Relaxed structures: PbO2

The amount of S in PbO2 was varied, by putting it in place of one O atom (4-fold site) in cells of 24 and 12 atoms. In each cell the atoms and the lattice relaxed.

S substituting for O (4-fold site) in PbO2 (Pnma), 6.25% S, relaxed in r2SCAN:
24
Lattice="0.3342 3.4533 5.6758 0.3342 -3.4533 5.6758 8.991 0 0.484" pbc="T T T"
O 1.41 -0.905 2.091
S 3.806 0.863 2.113
Pb 6.391 0.863 2.542
Pb 3.062 -0.913 3.782
O 5.906 -0.843 3.859
O 8.114 0.863 3.95
O 1.132 -0.9 4.992
O 1.132 2.626 4.992
O 3.26 0.863 5.149
O 3.258 -2.59 5.169
Pb 7.825 -0.86 5.244
Pb 7.825 2.587 5.244
Pb 1.527 0.863 6.449
Pb 1.515 -2.59 6.509
O 8.37 0.863 6.733
O 8.378 -2.59 6.769
O 6.318 -0.853 6.791
O 6.318 2.579 6.791
O 1.744 -0.821 7.767
Pb 6.48 0.863 8.188
O 4.173 0.863 8.26
O 6.24 -0.884 9.534
Pb 3.397 -0.814 9.457
O 8.334 0.863 9.653

S substituting for O (4-fold site) in PbO2 (Pnma), 6.25% S, relaxed in PBEsol:
24
Lattice="0.2903 3.4586 5.6804 0.2903 -3.4586 5.6804 8.9128 0 0.4194" pbc="T T T"
O 1.378 -0.906 2.095
S 3.746 0.865 2.061
Pb 6.316 0.865 2.497
Pb 3.05 -0.91 3.768
O 5.78 -0.833 3.841
O 8.026 0.865 3.885
O 1.101 -0.901 4.993
O 1.101 2.631 4.993
O 3.239 0.865 5.132
O 3.251 -2.594 5.161
Pb 7.703 -0.859 5.202
Pb 7.703 2.588 5.202
Pb 1.502 0.865 6.443
Pb 1.479 -2.594 6.494
O 8.249 -2.594 6.691
O 8.243 0.865 6.664
O 6.189 -0.859 6.77
O 6.189 2.588 6.77
O 1.668 -0.823 7.775
O 4.064 0.865 8.213
Pb 6.358 0.865 8.158
Pb 3.34 -0.819 9.448
O 6.07 -0.896 9.521
O 8.175 0.865 9.588

S substituting for O (4-fold site) in PbO2 (Pnma), 12.5% S, relaxed in r2SCAN:
12
Lattice="0 3.4953 0 0.4641 0 5.6458 9.674 0 0.671" pbc="T T T"
Pb 1.131 0.874 0.817
O 8.695 0.874 1.306
O 6.647 2.621 1.302
O 1.499 2.621 2.072
S 4.239 0.874 2.245
Pb 6.959 0.874 2.733
Pb 3.07 2.621 3.754
O 6.71 2.621 4.026
O 8.818 0.874 4.15
O 1.19 2.621 4.979
O 3.286 0.874 5.125
Pb 8.583 2.621 5.391

S substituting for O (4-fold site) in PbO2 (Pnma), 12.5% S, relaxed in PBEsol:
12
Lattice="0 3.4865 0 0.429 0 5.6505 9.6249 0 0.6154" pbc="T T T"
Pb 1.146 0.872 0.789
O 8.638 0.872 1.235
O 6.579 2.615 1.295
O 1.477 2.615 2.068
S 4.206 0.872 2.196
Pb 6.91 0.872 2.716
Pb 3.055 2.615 3.731
O 6.616 2.615 4.03
O 8.751 0.872 4.092
O 1.17 2.615 4.975
O 3.288 0.872 5.105
Pb 8.488 2.615 5.364
